Relaxed structures: Mg2HfZrN4

In Mg2HfZrN4, one Zr atom in 4 was replaced by Y or Bi. All runs used one cell of 32 atoms, in which the atoms and the lattice relaxed.

Mg2HfZrN4 (P2/m), relaxed in SOGGA (VASP):
{"group": "P2/m", "cell": {"a": 5.407, "b": 3.178, "c": 5.504, "beta": 109.84}, "sites": [["Hf", "1e", 0.5, 0.5, 0], ["Mg", "1a", 0, 0, 0], ["Mg", "1f", 0, 0.5, 0.5], ["N", "2m", 0.2628, 0, 0.7565], ["N", "2n", 0.2623, 0.5, 0.2518], ["Zr", "1g", 0.5, 0, 0.5]]}

Mg2HfZrN4 (P2/m), relaxed in r2SCAN+SOC (our DFT code):
{"group": "P2/m", "cell": {"a": 5.445, "b": 3.197, "c": 5.537, "beta": 109.82}, "sites": [["Hf", "1e", 0.5, 0.5, 0], ["Mg", "1a", 0, 0, 0], ["Mg", "1f", 0, 0.5, 0.5], ["N", "2m", 0.2626, 0, 0.7562], ["N", "2n", 0.2623, 0.5, 0.252], ["Zr", "1g", 0.5, 0, 0.5]]}

Y substituting for Zr in Mg2HfZrN4 (P2/m), 1 in 4, relaxed in r2SCAN (our DFT code):
{"group": "C2/m", "cell": {"a": 12.675, "b": 6.431, "c": 9.033, "beta": 91.3}, "sites": [["Hf", "8j", 0.1253, 0.2493, 0.7501], ["Mg", "2c", 0, 0, 0.5], ["Mg", "2d", 0, 0.5, 0.5], ["Mg", "4i", 0.2493, 0.5, 0.9996], ["Mg", "8j", 0.1248, 0.2513, 0.2511], ["N", "4i", 0.0048, 0.5, 0.7521], ["N", "4i", 0.0069, 0, 0.7426], ["N", "4i", 0.2449, 0, 0.7456], ["N", "4i", 0.2469, 0.5, 0.7448], ["N", "8j", 0.1253, 0.2599, 0.9923], ["N", "8j", 0.1295, 0.2522, 0.5043], ["Y", "2a", 0, 0, 0], ["Zr", "2b", 0, 0.5, 0], ["Zr", "4i", 0.2499, 0, 0.499]]}

Y substituting for Zr in Mg2HfZrN4 (P2/m), 1 in 4, relaxed in PBEsol (our DFT code):
{"group": "C2/m", "cell": {"a": 12.626, "b": 6.408, "c": 8.999, "beta": 91.32}, "sites": [["Hf", "8j", 0.1253, 0.2494, 0.75], ["Mg", "2c", 0, 0, 0.5], ["Mg", "2d", 0, 0.5, 0.5], ["Mg", "4i", 0.2496, 0.5, 0.9996], ["Mg", "8j", 0.1248, 0.2512, 0.2509], ["N", "4i", 0.0049, 0.5, 0.7522], ["N", "4i", 0.0068, 0, 0.743], ["N", "4i", 0.245, 0, 0.7454], ["N", "4i", 0.2467, 0.5, 0.7448], ["N", "8j", 0.1251, 0.2597, 0.9924], ["N", "8j", 0.1297, 0.252, 0.5044], ["Y", "2a", 0, 0, 0], ["Zr", "2b", 0, 0.5, 0], ["Zr", "4i", 0.2499, 0, 0.499]]}

Y substituting for Zr in Mg2HfZrN4 (P2/m), 1 in 4, relaxed in SOGGA (VASP):
{"group": "C2/m", "cell": {"a": 12.585, "b": 6.39, "c": 8.973, "beta": 91.36}, "sites": [["Hf", "8j", 0.1253, 0.2495, 0.7499], ["Mg", "2c", 0, 0, 0.5], ["Mg", "2d", 0, 0.5, 0.5], ["Mg", "4i", 0.2498, 0.5, 0.9996], ["Mg", "8j", 0.1247, 0.2512, 0.2508], ["N", "4i", 0.005, 0.5, 0.7521], ["N", "4i", 0.0069, 0, 0.7432], ["N", "4i", 0.2448, 0, 0.7457], ["N", "4i", 0.2465, 0.5, 0.7451], ["N", "8j", 0.1253, 0.2595, 0.9924], ["N", "8j", 0.1294, 0.2519, 0.5045], ["Y", "2a", 0, 0, 0], ["Zr", "2b", 0, 0.5, 0], ["Zr", "4i", 0.2499, 0, 0.4991]]}

Y substituting for Zr in Mg2HfZrN4 (P2/m), 1 in 4, relaxed in r2SCAN+SOC (our DFT code):
{"group": "C2/m", "cell": {"a": 12.674, "b": 6.43, "c": 9.032, "beta": 91.29}, "sites": [["Hf", "8j", 0.1253, 0.2493, 0.7501], ["Mg", "2c", 0, 0, 0.5], ["Mg", "2d", 0, 0.5, 0.5], ["Mg", "4i", 0.2493, 0.5, 0.9995], ["Mg", "8j", 0.1248, 0.2513, 0.2511], ["N", "4i", 0.0048, 0.5, 0.7521], ["N", "4i", 0.0069, 0, 0.7426], ["N", "4i", 0.2449, 0, 0.7456], ["N", "4i", 0.2468, 0.5, 0.7449], ["N", "8j", 0.1253, 0.2599, 0.9923], ["N", "8j", 0.1295, 0.2522, 0.5044], ["Y", "2a", 0, 0, 0], ["Zr", "2b", 0, 0.5, 0], ["Zr", "4i", 0.2499, 0, 0.499]]}

Y substituting for Zr in Mg2HfZrN4 (P2/m), 1 in 4, relaxed in HSE06 (our DFT code):
{"group": "C2/m", "cell": {"a": 12.633, "b": 6.429, "c": 9.019, "beta": 91.39}, "sites": [["Hf", "8j", 0.1253, 0.2493, 0.7497], ["Mg", "2c", 0, 0, 0.5], ["Mg", "2d", 0, 0.5, 0.5], ["Mg", "4i", 0.2493, 0.5, 0.9995], ["Mg", "8j", 0.1249, 0.2513, 0.251], ["N", "4i", 0.0048, 0.5, 0.7529], ["N", "4i", 0.0069, 0, 0.7429], ["N", "4i", 0.2449, 0, 0.7452], ["N", "4i", 0.2468, 0.5, 0.7444], ["N", "8j", 0.125, 0.2601, 0.9927], ["N", "8j", 0.1301, 0.2523, 0.5044], ["Y", "2a", 0, 0, 0], ["Zr", "2b", 0, 0.5, 0], ["Zr", "4i", 0.2499, 0, 0.4989]]}

Bi substituting for Zr in Mg2HfZrN4 (P2/m), 1 in 4, relaxed in r2SCAN (our DFT code):
{"group": "C2/m", "cell": {"a": 12.693, "b": 6.431, "c": 9.052, "beta": 91.05}, "sites": [["Bi", "2a", 0, 0, 0], ["Hf", "8j", 0.1254, 0.2505, 0.7473], ["Mg", "2c", 0, 0, 0.5], ["Mg", "2d", 0, 0.5, 0.5], ["Mg", "4i", 0.2488, 0, 0.0001], ["Mg", "8j", 0.1255, 0.252, 0.2521], ["N", "4i", 0.0047, 0.5, 0.7534], ["N", "4i", 0.0052, 0, 0.7411], ["N", "4i", 0.2435, 0, 0.7457], ["N", "4i", 0.2465, 0.5, 0.7446], ["N", "8j", 0.1258, 0.26, 0.9947], ["N", "8j", 0.1294, 0.2527, 0.5055], ["Zr", "2b", 0, 0.5, 0], ["Zr", "4i", 0.2498, 0.5, 0.5009]]}

Bi substituting for Zr in Mg2HfZrN4 (P2/m), 1 in 4, relaxed in PBEsol (our DFT code):
{"group": "C2/m", "cell": {"a": 12.65, "b": 6.41, "c": 9.021, "beta": 91.06}, "sites": [["Bi", "2a", 0, 0, 0], ["Hf", "8j", 0.1254, 0.2507, 0.7472], ["Mg", "2c", 0, 0, 0.5], ["Mg", "2d", 0, 0.5, 0.5], ["Mg", "4i", 0.2486, 0, 0.0001], ["Mg", "8j", 0.1255, 0.2522, 0.2522], ["N", "4i", 0.0049, 0.5, 0.7535], ["N", "4i", 0.0052, 0, 0.741], ["N", "4i", 0.2434, 0, 0.7455], ["N", "4i", 0.2465, 0.5, 0.7444], ["N", "8j", 0.1258, 0.2605, 0.9947], ["N", "8j", 0.1296, 0.2527, 0.5055], ["Zr", "2b", 0, 0.5, 0], ["Zr", "4i", 0.2498, 0.5, 0.5009]]}

Bi substituting for Zr in Mg2HfZrN4 (P2/m), 1 in 4, relaxed in SOGGA (VASP):
{"group": "C2/m", "cell": {"a": 12.608, "b": 6.393, "c": 8.993, "beta": 91.1}, "sites": [["Bi", "2a", 0, 0, 0], ["Hf", "8j", 0.1254, 0.2507, 0.7474], ["Mg", "2c", 0, 0, 0.5], ["Mg", "2d", 0, 0.5, 0.5], ["Mg", "4i", 0.2485, 0, 0.0001], ["Mg", "8j", 0.1255, 0.2522, 0.2521], ["N", "4i", 0.005, 0.5, 0.7533], ["N", "4i", 0.0053, 0, 0.7411], ["N", "4i", 0.2433, 0, 0.7458], ["N", "4i", 0.2464, 0.5, 0.7448], ["N", "8j", 0.1259, 0.2602, 0.9946], ["N", "8j", 0.1294, 0.2526, 0.5057], ["Zr", "2b", 0, 0.5, 0], ["Zr", "4i", 0.2498, 0.5, 0.5008]]}

Bi substituting for Zr in Mg2HfZrN4 (P2/m), 1 in 4, relaxed in r2SCAN+SOC (our DFT code):
{"group": "C2/m", "cell": {"a": 12.692, "b": 6.429, "c": 9.051, "beta": 91.03}, "sites": [["Bi", "2a", 0, 0, 0], ["Hf", "8j", 0.1253, 0.2505, 0.7473], ["Mg", "2c", 0, 0, 0.5], ["Mg", "2d", 0, 0.5, 0.5], ["Mg", "4i", 0.2485, 0, 0.0002], ["Mg", "8j", 0.1255, 0.252, 0.2521], ["N", "4i", 0.0048, 0.5, 0.7534], ["N", "4i", 0.0052, 0, 0.7408], ["N", "4i", 0.2434, 0, 0.7458], ["N", "4i", 0.2465, 0.5, 0.7446], ["N", "8j", 0.1259, 0.2603, 0.9947], ["N", "8j", 0.1294, 0.2527, 0.5056], ["Zr", "2b", 0, 0.5, 0], ["Zr", "4i", 0.2498, 0.5, 0.5009]]}

Bi substituting for Zr in Mg2HfZrN4 (P2/m), 1 in 4, relaxed in HSE06 (our DFT code):
{"group": "C2/m", "cell": {"a": 12.666, "b": 6.419, "c": 9.038, "beta": 91.05}, "sites": [["Bi", "2a", 0, 0, 0], ["Hf", "8j", 0.1253, 0.2505, 0.7474], ["Mg", "2c", 0, 0, 0.5], ["Mg", "2d", 0, 0.5, 0.5], ["Mg", "4i", 0.2487, 0, 0.0002], ["Mg", "8j", 0.1254, 0.252, 0.2522], ["N", "4i", 0.0048, 0.5, 0.754], ["N", "4i", 0.0052, 0, 0.7419], ["N", "4i", 0.2435, 0, 0.7453], ["N", "4i", 0.2465, 0.5, 0.744], ["N", "8j", 0.1249, 0.2593, 0.9948], ["N", "8j", 0.13, 0.2526, 0.5056], ["Zr", "2b", 0, 0.5, 0], ["Zr", "4i", 0.2499, 0.5, 0.5009]]}
